Relaxed structures: AgCuAl

Biaxial strain was applied to AgCuAl in the (001) plane. Positive strain is tensile. Indices refer to the conventional cell of the ordered crystal (C2/m). The atoms and the rest of the lattice relaxed, so that the only stress is the imposed one.

AgCuAl (C2/m), unstable to distortion according to a learned potential, relaxed in r2SCAN:
{"group": "C2/m", "cell": {"a": 9.078, "b": 2.859, "c": 7.283, "beta": 112.48}, "sites": [["Ag", "4i", 0.1707, 0.5, 0.3224], ["Al", "4i", 0.1504, 0.5, 0.8296], ["Cu", "2a", 0, 0, 0], ["Cu", "2c", 0, 0, 0.5]]}

AgCuAl (C2/m), unstable to distortion according to a learned potential, relaxed in PBEsol:
{"group": "C2/m", "cell": {"a": 9.009, "b": 2.852, "c": 7.246, "beta": 112.34}, "sites": [["Ag", "4i", 0.1699, 0.5, 0.3231], ["Al", "4i", 0.1509, 0.5, 0.8277], ["Cu", "2a", 0, 0, 0], ["Cu", "2c", 0, 0, 0.5]]}

AgCuAl (C2/m), -1.5% biaxial strain in the (001) plane, relaxed in r2SCAN:
{"group": "C2/m", "cell": {"a": 8.943, "b": 2.816, "c": 7.466, "beta": 112.96}, "sites": [["Ag", "4i", 0.1708, 0.5, 0.3235], ["Al", "4i", 0.1524, 0.5, 0.8314], ["Cu", "2a", 0, 0, 0], ["Cu", "2c", 0, 0, 0.5]]}

AgCuAl (C2/m), -1.5% biaxial strain in the (001) plane, relaxed in PBEsol:
{"group": "C2/m", "cell": {"a": 8.875, "b": 2.809, "c": 7.435, "beta": 112.91}, "sites": [["Ag", "4i", 0.1698, 0.5, 0.3242], ["Al", "4i", 0.1531, 0.5, 0.8295], ["Cu", "2a", 0, 0, 0], ["Cu", "2c", 0, 0, 0.5]]}

AgCuAl (C2/m), +1.5% biaxial strain in the (001) plane, relaxed in r2SCAN:
{"group": "C2/m", "cell": {"a": 9.211, "b": 2.902, "c": 7.046, "beta": 111.47}, "sites": [["Ag", "4i", 0.1702, 0.5, 0.321], ["Al", "4i", 0.1484, 0.5, 0.8276], ["Cu", "2a", 0, 0, 0], ["Cu", "2c", 0, 0, 0.5]]}

AgCuAl (C2/m), +1.5% biaxial strain in the (001) plane, relaxed in PBEsol:
{"group": "C2/m", "cell": {"a": 9.142, "b": 2.895, "c": 7.003, "beta": 111.25}, "sites": [["Ag", "4i", 0.1696, 0.5, 0.3216], ["Al", "4i", 0.1486, 0.5, 0.8256], ["Cu", "2a", 0, 0, 0], ["Cu", "2c", 0, 0, 0.5]]}

AgCuAl (C2/m), +3% biaxial strain in the (001) plane, relaxed in r2SCAN:
{"group": "C2/m", "cell": {"a": 9.349, "b": 2.945, "c": 6.745, "beta": 110.0}, "sites": [["Ag", "4i", 0.1693, 0.5, 0.3191], ["Al", "4i", 0.1471, 0.5, 0.8257], ["Cu", "2a", 0, 0, 0], ["Cu", "2c", 0, 0, 0.5]]}

AgCuAl (C2/m), +3% biaxial strain in the (001) plane, relaxed in PBEsol:
{"group": "C2/m", "cell": {"a": 9.279, "b": 2.937, "c": 6.713, "beta": 109.81}, "sites": [["Ag", "4i", 0.1691, 0.5, 0.3195], ["Al", "4i", 0.1469, 0.5, 0.8237], ["Cu", "2a", 0, 0, 0], ["Cu", "2c", 0, 0, 0.5]]}

AgCuAl (C2/m), +3% biaxial strain in the (001) plane, other dimensions held, relaxed in r2SCAN:
{"group": "C2/m", "cell": {"a": 9.35, "b": 2.945, "c": 7.314, "beta": 113.05}, "sites": [["Ag", "4i", 0.1718, 0.5, 0.321], ["Al", "4i", 0.1477, 0.5, 0.8278], ["Cu", "2a", 0, 0, 0], ["Cu", "2c", 0, 0, 0.5]]}

AgCuAl (C2/m), +3% biaxial strain in the (001) plane, other dimensions held, relaxed in PBEsol:
{"group": "C2/m", "cell": {"a": 9.279, "b": 2.937, "c": 7.275, "beta": 112.91}, "sites": [["Ag", "4i", 0.1705, 0.5, 0.322], ["Al", "4i", 0.1485, 0.5, 0.8253], ["Cu", "2a", 0, 0, 0], ["Cu", "2c", 0, 0, 0.5]]}
